Relaxed structures: Ir4CuAl5

In Ir4CuAl5, one Cu atom in 4 was replaced by Fe or Au. All runs used one cell of 40 atoms, in which the atoms and the lattice relaxed.

Ir4CuAl5 (P4/mmm), relaxed in r2SCAN:
{"group": "P4/mmm", "cell": {"a": 2.968, "c": 15.109}, "sites": [["Al", "1d", 0.5, 0.5, 0.5], ["Al", "2h", 0.5, 0.5, 0.0972], ["Al", "2h", 0.5, 0.5, 0.2984], ["Cu", "1a", 0, 0, 0], ["Ir", "2g", 0, 0, 0.1975], ["Ir", "2g", 0, 0, 0.3997]]}

Ir4CuAl5 (P4/mmm), relaxed in PBEsol:
{"group": "P4/mmm", "cell": {"a": 2.964, "c": 15.092}, "sites": [["Al", "1d", 0.5, 0.5, 0.5], ["Al", "2h", 0.5, 0.5, 0.097], ["Al", "2h", 0.5, 0.5, 0.2984], ["Cu", "1a", 0, 0, 0], ["Ir", "2g", 0, 0, 0.1974], ["Ir", "2g", 0, 0, 0.3997]]}

Ir4CuAl5 (P4/mmm), relaxed in r2SCAN+rVV10:
{"group": "P4/mmm", "cell": {"a": 2.962, "c": 15.071}, "sites": [["Al", "1d", 0.5, 0.5, 0.5], ["Al", "2h", 0.5, 0.5, 0.097], ["Al", "2h", 0.5, 0.5, 0.2984], ["Cu", "1a", 0, 0, 0], ["Ir", "2g", 0, 0, 0.1975], ["Ir", "2g", 0, 0, 0.3997]]}

Ir4CuAl5 (P4/mmm), relaxed in HSE06:
{"group": "P4/mmm", "cell": {"a": 2.961, "c": 15.133}, "sites": [["Al", "1d", 0.5, 0.5, 0.5], ["Al", "2h", 0.5, 0.5, 0.0989], ["Al", "2h", 0.5, 0.5, 0.2993], ["Cu", "1a", 0, 0, 0], ["Ir", "2g", 0, 0, 0.1989], ["Ir", "2g", 0, 0, 0.4003]]}

Fe substituting for Cu in Ir4CuAl5 (P4/mmm), 1 in 4, spin-polarized, relaxed in r2SCAN:
{"group": "I4/mmm", "cell": {"a": 5.928, "c": 30.212}, "sites": [["Al", "8f", 0.25, 0.25, 0.25], ["Al", "16m", 0.2461, 0.2461, 0.048], ["Al", "16m", 0.2491, 0.2491, 0.351], ["Cu", "2b", 0, 0, 0.5], ["Cu", "4c", 0, 0.5, 0], ["Fe", "2a", 0, 0, 0], ["Ir", "4e", 0, 0, 0.0998], ["Ir", "4e", 0, 0, 0.1997], ["Ir", "4e", 0, 0, 0.3001], ["Ir", "4e", 0, 0, 0.4022], ["Ir", "8g", 0, 0.5, 0.0992], ["Ir", "8g", 0, 0.5, 0.2]]}

Fe substituting for Cu in Ir4CuAl5 (P4/mmm), 1 in 4, spin-polarized, relaxed in PBEsol:
{"group": "I4/mmm", "cell": {"a": 5.916, "c": 30.145}, "sites": [["Al", "8f", 0.25, 0.25, 0.25], ["Al", "16m", 0.2459, 0.2459, 0.0475], ["Al", "16m", 0.2487, 0.2487, 0.3512], ["Cu", "2b", 0, 0, 0.5], ["Cu", "4c", 0, 0.5, 0], ["Fe", "2a", 0, 0, 0], ["Ir", "4e", 0, 0, 0.0991], ["Ir", "4e", 0, 0, 0.1992], ["Ir", "4e", 0, 0, 0.2999], ["Ir", "4e", 0, 0, 0.4024], ["Ir", "8g", 0, 0.5, 0.099], ["Ir", "8g", 0, 0.5, 0.1999]]}

Fe substituting for Cu in Ir4CuAl5 (P4/mmm), 1 in 4, spin-polarized, relaxed in r2SCAN+rVV10:
{"group": "I4/mmm", "cell": {"a": 5.915, "c": 30.131}, "sites": [["Al", "8f", 0.25, 0.25, 0.25], ["Al", "16m", 0.2462, 0.2462, 0.0479], ["Al", "16m", 0.2491, 0.2491, 0.351], ["Cu", "2b", 0, 0, 0.5], ["Cu", "4c", 0, 0.5, 0], ["Fe", "2a", 0, 0, 0], ["Ir", "4e", 0, 0, 0.0997], ["Ir", "4e", 0, 0, 0.1997], ["Ir", "4e", 0, 0, 0.3001], ["Ir", "4e", 0, 0, 0.4022], ["Ir", "8g", 0, 0.5, 0.0992], ["Ir", "8g", 0, 0.5, 0.2]]}

Au substituting for Cu in Ir4CuAl5 (P4/mmm), 1 in 4, relaxed in r2SCAN:
{"group": "I4/mmm", "cell": {"a": 5.937, "c": 30.584}, "sites": [["Al", "8f", 0.25, 0.25, 0.25], ["Al", "16m", 0.2451, 0.2451, 0.4494], ["Al", "16m", 0.2492, 0.2492, 0.1503], ["Au", "2a", 0, 0, 0], ["Cu", "2b", 0, 0, 0.5], ["Cu", "4c", 0, 0.5, 0], ["Ir", "4e", 0, 0, 0.1009], ["Ir", "4e", 0, 0, 0.2008], ["Ir", "4e", 0, 0, 0.2997], ["Ir", "4e", 0, 0, 0.3988], ["Ir", "8g", 0, 0.5, 0.0999], ["Ir", "8g", 0, 0.5, 0.2003]]}

Au substituting for Cu in Ir4CuAl5 (P4/mmm), 1 in 4, relaxed in PBEsol:
{"group": "I4/mmm", "cell": {"a": 5.927, "c": 30.568}, "sites": [["Al", "8f", 0.25, 0.25, 0.25], ["Al", "16m", 0.245, 0.245, 0.4495], ["Al", "16m", 0.2491, 0.2491, 0.1503], ["Au", "2a", 0, 0, 0], ["Cu", "2b", 0, 0, 0.5], ["Cu", "4c", 0, 0.5, 0], ["Ir", "4e", 0, 0, 0.1008], ["Ir", "4e", 0, 0, 0.2008], ["Ir", "4e", 0, 0, 0.2997], ["Ir", "4e", 0, 0, 0.3988], ["Ir", "8g", 0, 0.5, 0.0998], ["Ir", "8g", 0, 0.5, 0.2003]]}

Au substituting for Cu in Ir4CuAl5 (P4/mmm), 1 in 4, relaxed in r2SCAN+rVV10:
{"group": "I4/mmm", "cell": {"a": 5.924, "c": 30.5}, "sites": [["Al", "8f", 0.25, 0.25, 0.25], ["Al", "16m", 0.245, 0.245, 0.4495], ["Al", "16m", 0.2492, 0.2492, 0.1503], ["Au", "2a", 0, 0, 0], ["Cu", "2b", 0, 0, 0.5], ["Cu", "4c", 0, 0.5, 0], ["Ir", "4e", 0, 0, 0.1008], ["Ir", "4e", 0, 0, 0.2008], ["Ir", "4e", 0, 0, 0.2997], ["Ir", "4e", 0, 0, 0.3989], ["Ir", "8g", 0, 0.5, 0.0998], ["Ir", "8g", 0, 0.5, 0.2003]]}

Au substituting for Cu in Ir4CuAl5 (P4/mmm), 1 in 4, relaxed in HSE06:
{"group": "I4/mmm", "cell": {"a": 5.919, "c": 30.653}, "sites": [["Al", "8f", 0.25, 0.25, 0.25], ["Al", "16m", 0.2458, 0.2458, 0.4485], ["Al", "16m", 0.2494, 0.2494, 0.1508], ["Au", "2a", 0, 0, 0], ["Cu", "2b", 0, 0, 0.5], ["Cu", "4c", 0, 0.5, 0], ["Ir", "4e", 0, 0, 0.1018], ["Ir", "4e", 0, 0, 0.2011], ["Ir", "4e", 0, 0, 0.2994], ["Ir", "4e", 0, 0, 0.3982], ["Ir", "8g", 0, 0.5, 0.1006], ["Ir", "8g", 0, 0.5, 0.2006]]}
